Relaxed structures: Zr6TiC7

One point defect at a time was put into Zr6TiC7: C vacancy (site 3 of 4); Zr vacancy (site 1 of 3); N interstitial. The perfect cell has 42 atoms. Its lattice was held, and the atoms relaxed.

Zr6TiC7 (R-3m), relaxed in r2SCAN:
{"group": "R-3m", "cell": {"a": 3.3, "c": 56.413}, "sites": [["C", "3a", 0, 0, 0], ["C", "6c", 0, 0, 0.1452], ["C", "6c", 0, 0, 0.2849], ["C", "6c", 0, 0, 0.4302], ["Ti", "3b", 0, 0, 0.5], ["Zr", "6c", 0, 0, 0.0727], ["Zr", "6c", 0, 0, 0.2122], ["Zr", "6c", 0, 0, 0.3576]]}

Zr6TiC7 (R-3m), relaxed in PBEsol:
{"group": "R-3m", "cell": {"a": 3.271, "c": 55.9}, "sites": [["C", "3a", 0, 0, 0], ["C", "6c", 0, 0, 0.1453], ["C", "6c", 0, 0, 0.2849], ["C", "6c", 0, 0, 0.4303], ["Ti", "3b", 0, 0, 0.5], ["Zr", "6c", 0, 0, 0.0727], ["Zr", "6c", 0, 0, 0.2121], ["Zr", "6c", 0, 0, 0.3576]]}

A neutral C vacancy (site 3 of 4) in Zr6TiC7 (R-3m), 42-atom cell, relaxed in r2SCAN:
{"group": "C2/m", "cell": {"a": 5.715, "b": 9.899, "c": 18.901, "beta": 95.78}, "sites": [["C", "4g", 0, 0.3333, 0], ["C", "4i", 0.07, 0.5, 0.7098], ["C", "4i", 0.1452, 0, 0.4356], ["C", "4i", 0.2126, 0.5, 0.1437], ["C", "8j", 0.0699, 0.1668, 0.7098], ["C", "8j", 0.1452, 0.3333, 0.4358], ["C", "8j", 0.2156, 0.1676, 0.1437], ["Ti", "2d", 0, 0.5, 0.5], ["Ti", "4h", 0, 0.1668, 0.5], ["Zr", "4i", 0.0731, 0, 0.2192], ["Zr", "4i", 0.1263, 0.5, 0.9238], ["Zr", "4i", 0.2115, 0, 0.6354], ["Zr", "8j", 0.0737, 0.3333, 0.2211], ["Zr", "8j", 0.1487, 0.1741, 0.9239], ["Zr", "8j", 0.212, 0.3335, 0.6355]]}

A neutral C vacancy (site 3 of 4) in Zr6TiC7 (R-3m), 42-atom cell, relaxed in PBEsol:
{"group": "C2/m", "cell": {"a": 5.665, "b": 9.812, "c": 18.729, "beta": 95.79}, "sites": [["C", "4g", 0, 0.3333, 0], ["C", "4i", 0.0699, 0.5, 0.7094], ["C", "4i", 0.1454, 0, 0.4361], ["C", "4i", 0.2122, 0.5, 0.144], ["C", "8j", 0.0698, 0.1667, 0.7094], ["C", "8j", 0.1454, 0.3333, 0.4362], ["C", "8j", 0.2159, 0.1678, 0.144], ["Ti", "2d", 0, 0.5, 0.5], ["Ti", "4h", 0, 0.1667, 0.5], ["Zr", "4i", 0.073, 0, 0.2191], ["Zr", "4i", 0.1278, 0.5, 0.9241], ["Zr", "4i", 0.2116, 0, 0.6356], ["Zr", "8j", 0.0736, 0.3333, 0.2208], ["Zr", "8j", 0.1482, 0.1734, 0.9241], ["Zr", "8j", 0.212, 0.3335, 0.6356]]}

A neutral Zr vacancy (site 1 of 3) in Zr6TiC7 (R-3m), 42-atom cell, relaxed in r2SCAN:
41
Lattice="0 -5.7153 0 -4.9496 2.8577 0 1.6499 -0.9526 -18.8044" pbc="T T T"
C 1.65 -6.667 -18.8
C -0.001 -3.81 -18.8
C -1.649 -0.953 -18.801
Zr -1.635 -4.754 -17.432
Zr -3.3 -1.922 -17.432
Zr -0.014 -1.897 -17.432
C -1.65 -2.857 -16.086
C 0 0 -16.086
C -3.3 0 -16.025
Zr 0.019 -3.8 -14.666
Zr -1.669 -0.942 -14.666
Zr -3.299 1.883 -14.666
C -1.538 -4.698 -13.383
C -3.3 -2.034 -13.383
C -0.112 -1.84 -13.382
Zr -1.65 -2.858 -11.972
Zr 0 0 -11.972
C -0.113 -3.875 -10.518
C -3.3 -3.68 -10.518
C -1.538 -1.017 -10.518
Ti -3.3 -1.856 -9.45
Ti -1.693 0.928 -9.45
Ti 0.043 -1.93 -9.449
C -3.3 0 -8.253
C -1.65 -2.857 -8.16
C 0 0 -8.16
Zr -3.299 -3.787 -6.857
Zr -0.02 -3.822 -6.857
Zr -1.63 -0.964 -6.858
C -3.3 -1.904 -5.475
C 0.001 -1.906 -5.475
C -1.651 0.952 -5.475
Zr -1.649 -2.858 -4.108
Zr -3.3 0 -4.125
Zr 0 0 -4.108
C -3.299 -3.807 -2.737
C -0.002 -3.813 -2.737
C -1.649 -0.953 -2.737
Zr -3.3 -1.905 -1.377
Zr 0.001 -1.906 -1.366
Zr -1.65 0.952 -1.377

A neutral Zr vacancy (site 1 of 3) in Zr6TiC7 (R-3m), 42-atom cell, relaxed in PBEsol:
41
Lattice="0 -5.6647 0 -4.9058 2.8323 0 1.6353 -0.9441 -18.6333" pbc="T T T"
C -3.271 -3.775 -18.627
C -0.001 -3.777 -18.627
C -1.635 -0.945 -18.628
Zr -1.623 -4.713 -17.275
Zr -3.271 -1.903 -17.275
Zr -0.012 -1.881 -17.275
C -1.635 -2.832 -15.93
C -3.271 0 -15.878
C 0 0 -15.93
Zr 0.017 -3.767 -14.538
Zr -1.652 -0.935 -14.538
Zr -3.27 1.869 -14.538
C -1.539 -4.664 -13.25
C -3.271 -2 -13.25
C -0.097 -1.832 -13.25
Zr -1.635 -2.832 -11.86
Zr 0 0 -11.86
C -0.098 -3.833 -10.43
C -3.27 -3.663 -10.43
C -1.537 -1.001 -10.43
Ti 0.039 -1.911 -9.357
Ti -3.271 -1.843 -9.357
Ti -1.675 0.922 -9.357
C -3.271 0 -8.183
C -1.635 -2.832 -8.103
C 0 0 -8.103
Zr -3.27 -3.756 -6.791
Zr -0.018 -3.787 -6.791
Zr -1.618 -0.954 -6.792
C -3.271 -1.888 -5.43
C 0 -1.888 -5.43
C -1.635 0.944 -5.43
Zr -1.635 -2.832 -4.07
Zr -3.271 0 -4.084
Zr 0 0 -4.07
C -3.27 -3.774 -2.714
C -0.002 -3.778 -2.714
C -1.634 -0.945 -2.713
Zr -3.27 -1.888 -1.363
Zr 0.001 -1.889 -1.354
Zr -1.636 0.944 -1.363

A neutral N interstitial in Zr6TiC7 (R-3m), 42-atom cell, relaxed in r2SCAN:
43
Lattice="0 -5.7153 0 -4.9496 2.8577 0 1.6499 -0.9526 -18.8044" pbc="T T T"
C -3.299 -3.789 -18.789
C 0 -3.79 -18.786
C -1.65 -0.931 -18.789
Zr -3.301 -1.902 -17.45
Zr -1.649 -4.76 -17.449
Zr 0 -1.904 -17.447
C -1.651 -2.874 -16.077
C -3.298 -0.016 -16.077
C -0.001 -0.023 -16.079
Zr -1.658 -0.983 -14.765
Zr -3.293 1.875 -14.765
Zr 0 -3.845 -14.744
C -3.287 -1.952 -13.358
C 0 -2.001 -13.364
C -1.663 0.906 -13.358
Zr -0.001 -0.158 -12.129
Zr -1.708 -2.863 -12.04
Zr -3.244 -0.005 -12.04
C -0.001 -4.22 -10.816
C -3.269 -3.766 -10.586
C -1.68 -0.91 -10.586
N 0.002 -3.17 -10.231
Ti -3.138 -1.897 -9.286
Ti 0.002 -1.499 -9.266
Ti -1.81 0.961 -9.286
C 0 -5.53 -8.113
C -1.678 -2.737 -8.119
C -3.271 0.122 -8.119
Zr 0 -3.687 -6.762
Zr -3.297 -3.702 -6.709
Zr -1.651 -0.845 -6.71
C -1.652 -4.667 -5.403
C -3.298 -1.808 -5.403
C 0.001 -1.798 -5.408
Zr 0 -5.633 -4.034
Zr -1.649 -2.783 -4.032
Zr -3.3 0.075 -4.033
C -3.299 -3.75 -2.691
C 0 -3.75 -2.696
C -1.65 -0.892 -2.691
Zr -1.651 -4.724 -1.338
Zr -3.299 -1.865 -1.338
Zr 0 -1.864 -1.339

A neutral N interstitial in Zr6TiC7 (R-3m), 42-atom cell, relaxed in PBEsol:
43
Lattice="0 -5.6647 0 -4.9058 2.8323 0 1.6353 -0.9441 -18.6333" pbc="T T T"
C -3.27 -3.757 -18.62
C 0 -3.758 -18.618
C -1.636 -0.925 -18.62
Zr -3.271 -1.889 -17.289
Zr 0 -1.891 -17.287
Zr -1.635 0.943 -17.289
C -1.636 -2.854 -15.935
C -3.27 -0.022 -15.935
C 0 -0.028 -15.936
Zr 0 -3.823 -14.608
Zr -1.643 -0.983 -14.624
Zr -3.263 1.849 -14.624
C 0 -1.993 -13.249
C -3.257 -1.942 -13.239
C -1.649 0.89 -13.239
Zr -0.001 -0.164 -12.017
Zr -1.681 -2.853 -11.919
Zr -3.226 -0.021 -11.918
C -0.001 -4.201 -10.712
C -3.242 -3.737 -10.49
C -1.663 -0.906 -10.49
N 0.002 -3.143 -10.116
Ti -3.137 -1.856 -9.208
Ti 0.001 -1.491 -9.174
Ti -1.768 0.977 -9.208
C 0 -5.465 -8.035
C -1.657 -2.705 -8.047
C -3.248 0.128 -8.048
Zr -3.267 -3.659 -6.661
Zr 0 -3.641 -6.696
Zr -1.639 -0.827 -6.661
C -1.636 -4.618 -5.353
C -3.27 -1.785 -5.353
C 0 -1.775 -5.356
Zr 0 -5.578 -4.002
Zr -1.636 -2.752 -4.001
Zr -3.27 0.081 -4.002
C -3.27 -3.714 -2.667
C 0 -3.714 -2.67
C -1.636 -0.882 -2.666
Zr -1.636 -4.681 -1.328
Zr -3.27 -1.848 -1.328
Zr 0 -1.847 -1.329
